Relaxed structures: Sr3Au4Cu2

Films of Sr3Au4Cu2 were cut with (001) or (110) faces. Each has the bulk's composition, and bare surfaces. Indices refer to the conventional cell of the ordered crystal (C2/m). On the hexagonal axes of the simpler crystal in which Cu and Au aren't told apart, (001) is of the type {10-11} and (110) is of the type {21-31}. The in-plane lattice was held at the bulk's, and all atoms relaxed.

Sr3Au4Cu2 (C2/m), relaxed in r2SCAN+D3(BJ)-ATM+SOC:
{"group": "C2/m", "cell": {"a": 11.275, "b": 4.505, "c": 8.835, "beta": 107.01}, "sites": [["Au", "4i", 0.0612, 0, 0.3835], ["Au", "4i", 0.2153, 0.5, 0.067], ["Cu", "4i", 0.1109, 0.5, 0.2838], ["Sr", "2a", 0, 0, 0], ["Sr", "4i", 0.1649, 0.5, 0.6677]]}

The (001) surface of Sr3Au4Cu2 (C2/m), 8.4 Å film, relaxed in r2SCAN:
9
Lattice="6.117 0.0119 0 -1.6888 4.2082 0 0 0 19.4436" pbc="T T F"
Au 2.264 3.352 6.633
Sr -0.839 2.106 6.962
Cu 2.274 0.912 7.278
Au 0.653 0.262 9.117
Sr 1.926 3.216 9.722
Au 4.889 1.962 10.326
Cu 3.268 1.311 12.166
Sr 0.263 0.106 12.482
Au 1.589 3.081 12.811

The (001) surface of Sr3Au4Cu2 (C2/m), 8.4 Å film, relaxed in PBEsol:
9
Lattice="6.0407 -0.0017 0 -1.6771 4.1789 0 0 0 19.4436" pbc="T T F"
Au 2.276 3.339 6.681
Sr -0.794 2.107 6.989
Cu 2.281 0.916 7.328
Au 0.633 0.254 9.126
Sr 1.895 3.187 9.722
Au 4.834 1.94 10.318
Cu 3.186 1.279 12.116
Sr 0.221 0.088 12.454
Au 1.515 3.034 12.763

The (001) surface of Sr3Au4Cu2 (C2/m), 8.4 Å film, relaxed in r2SCAN+D3(BJ)-ATM+SOC:
9
Lattice="6.071 0.0089 0 -1.6781 4.1814 0 0 0 19.4436" pbc="T T F"
Au 2.247 3.329 6.647
Sr -0.828 2.095 6.96
Cu 2.261 0.907 7.299
Au 0.64 0.257 9.122
Sr 1.91 3.194 9.722
Au 4.859 1.95 10.322
Cu 3.238 1.299 12.144
Sr 0.256 0.103 12.484
Au 1.574 3.059 12.796

The (110) surface of Sr3Au4Cu2 (C2/m), 8.3 Å film, relaxed in r2SCAN:
18
Lattice="8.8968 0.0434 0 -1.6812 5.8816 0 0 0 20.3748" pbc="T T F"
Cu 4.745 4.919 6.904
Sr 1.684 5.429 6.872
Au 7.282 4.694 6.986
Au 3.407 2.753 7.711
Sr -0.081 1.771 8.081
Au 5.725 1.109 8.343
Au -0.141 4.753 9.344
Cu 2.143 3.764 9.716
Sr 5.449 4.317 9.697
Sr 3.474 1.046 10.678
Cu 6.779 1.599 10.659
Au 0.167 0.567 11.031
Au 3.198 4.255 12.031
Sr 0.107 3.548 12.294
Au 5.515 2.61 12.664
Au 1.641 0.67 13.388
Cu 4.178 0.444 13.471
Sr 5.558 5.816 13.503

The (110) surface of Sr3Au4Cu2 (C2/m), 8.3 Å film, relaxed in PBEsol:
18
Lattice="8.8066 0.0086 0 -1.6868 5.8004 0 0 0 20.3748" pbc="T T F"
Cu 4.666 4.819 6.939
Sr 1.635 5.31 6.92
Au 7.173 4.518 7.032
Au 3.358 2.677 7.749
Sr -0.07 1.709 8.081
Au 5.656 1.102 8.324
Au -0.183 4.656 9.356
Cu 2.091 3.67 9.745
Sr 5.356 4.254 9.711
Cu 6.721 1.58 10.629
Sr 3.456 0.995 10.664
Au 0.189 0.584 11.018
Au 3.156 4.148 12.051
Sr 0.075 3.531 12.294
Au 5.453 2.573 12.626
Au 1.639 0.731 13.343
Cu 4.146 0.43 13.436
Sr 5.49 5.74 13.455

The (110) surface of Sr3Au4Cu2 (C2/m), 8.3 Å film, relaxed in r2SCAN+D3(BJ)-ATM+SOC:
18
Lattice="8.8349 0.0377 0 -1.6731 5.836 0 0 0 20.3748" pbc="T T F"
Cu 4.71 4.875 6.932
Sr 1.658 5.383 6.871
Au 7.228 4.616 7.011
Au 3.387 2.725 7.733
Sr -0.072 1.746 8.075
Au 5.678 1.112 8.341
Au -0.155 4.71 9.344
Cu 2.124 3.737 9.724
Sr 5.408 4.284 9.715
Sr 3.45 1.032 10.659
Cu 6.733 1.579 10.651
Au 0.177 0.567 11.031
Au 3.179 4.204 12.034
Sr 0.094 3.531 12.3
Au 5.471 2.59 12.642
Cu 4.147 0.441 13.443
Au 1.63 0.7 13.364
Sr 5.527 5.768 13.504
